Relaxed structures: Ti5TaIr2

In Ti5TaIr2, every Ti atom was replaced by V, Zr or Nb. Each began in the structure of Ti5TaIr2, and the atoms and the lattice relaxed within its symmetry.

Ti5TaIr2 (P-4m2), relaxed in TM (VASP):
{"group": "P-4m2", "cell": {"a": 5.001, "c": 5.021}, "sites": [["Ir", "2g", 0, 0.5, 0.7465], ["Ta", "1d", 0, 0, 0.5], ["Ti", "1a", 0, 0, 0], ["Ti", "4k", 0.2495, 0.5, 0.2473]]}

V5TaIr2 (P-4m2), relaxed in PBEsol (our DFT code):
{"group": "P-4m2", "cell": {"a": 4.783, "c": 4.848}, "sites": [["Ir", "2g", 0, 0.5, 0.7555], ["Ta", "1d", 0, 0, 0.5], ["V", "1a", 0, 0, 0], ["V", "4k", 0.2513, 0.5, 0.2471]]}

Zr5TaIr2 (P-4m2), relaxed in TM (VASP):
{"group": "P-4m2", "cell": {"a": 5.336, "c": 5.327}, "sites": [["Ir", "2g", 0, 0.5, 0.7438], ["Ta", "1d", 0, 0, 0.5], ["Zr", "1a", 0, 0, 0], ["Zr", "4k", 0.2475, 0.5, 0.2518]]}

Nb5TaIr2 (P-4m2), relaxed in TM (VASP):
{"group": "P-4m2", "cell": {"a": 5.121, "c": 5.147}, "sites": [["Ir", "2g", 0, 0.5, 0.7483], ["Nb", "1a", 0, 0, 0], ["Nb", "4k", 0.2496, 0.5, 0.2503], ["Ta", "1d", 0, 0, 0.5]]}

Zr5TaIr2 (P-4m2), held on the lattice of Ti5TaIr2, relaxed in r2SCAN (our DFT code):
{"group": "P-4m2", "cell": {"a": 5.024, "c": 5.009}, "sites": [["Ir", "2g", 0, 0.5, 0.7456], ["Ta", "1d", 0, 0, 0.5], ["Zr", "1a", 0, 0, 0], ["Zr", "4k", 0.2479, 0.5, 0.2498]]}

Zr5TaIr2 (P-4m2), held on the lattice of Ti5TaIr2, relaxed in PBEsol (our DFT code):
{"group": "P-4m2", "cell": {"a": 4.969, "c": 5.005}, "sites": [["Ir", "2g", 0, 0.5, 0.7455], ["Ta", "1d", 0, 0, 0.5], ["Zr", "1a", 0, 0, 0], ["Zr", "4k", 0.2484, 0.5, 0.2497]]}

Zr5TaIr2 (P-4m2), held on the lattice of Ti5TaIr2, relaxed in TM (VASP):
{"group": "P-4m2", "cell": {"a": 5.001, "c": 5.02}, "sites": [["Ir", "2g", 0, 0.5, 0.7457], ["Ta", "1d", 0, 0, 0.5], ["Zr", "1a", 0, 0, 0], ["Zr", "4k", 0.2483, 0.5, 0.2499]]}
